Pd2MnNiO4 (C2/m)

Pd2MnNiO4 was modelled from Pd2CoNiO4 (C2/m; itself made from PdCoO2 by substitution) by replacing Co by Mn.

Structure relaxed by PBE in the program VASP. Also run on that structure: the hybrid HSE06 (our DFT code) and r2SCAN (our DFT code). Relaxed separately: the machine-learned potential PET-OMat-S.

Computing times, on virtual CPUs of a shared Intel Xeon (Granite Rapids) server
Method | k-points | One run
PBE (VASP) | 12×7×12 | not given
r2SCAN (our DFT code) | 12×7×12 | 77 s on 8 CPUs
HSE06 (our DFT code) | 7×4×7 | 3.1 min on 16 CPUs
PET-OMat-S | n/a | under 1 s on 1 CPU
One run is the wall time to compute the 8-atom cell from scratch, at fixed geometry with those k-points, plus any analysis of its bands, orbitals and charges, which differs between methods.

The density of states is a broadened average over interpolated bands, and can be 20% or more from the value at the Fermi level itself. The formation energy's elemental references include antiferromagnetic fcc Mn. The spins were started parallel, and another order may lie lower.

The crystal is monoclinic (C2/m). Its primitive cell in extended XYZ format, in Å:
8
Lattice="0 2.9101 0 -0.7192 0 5.0452 6.1244 -1.4551 -0.0303" pbc="T T T"
O 0.868 0 1.026
O 4.537 1.455 3.989
O 0.548 1.455 3.437
O 4.857 0 1.577
Mn -0.36 0 2.523
Ni 0 1.455 0
Pd 2.551 1.455 3.72
Pd 2.855 0 1.294

Property | Method and value
Formation energy (eV/atom) | PBE gives −0.962
Spin moment per atom (μB) | PBE gives 0.55, HSE06 gives 0.64, r2SCAN gives 0.62
Volume per atom (Å³) | PBE gives 11.23, PET-OMat-S gives 11.55
Bulk modulus (GPa) | PET-OMat-S gives 145
Density of states at E_F (states/eV per atom) | PBE gives 0.47, r2SCAN gives 0.28

It has no band gap in PBE.

At 0 K, PET-OMat-S finds no imaginary vibration in a supercell of 32 atoms.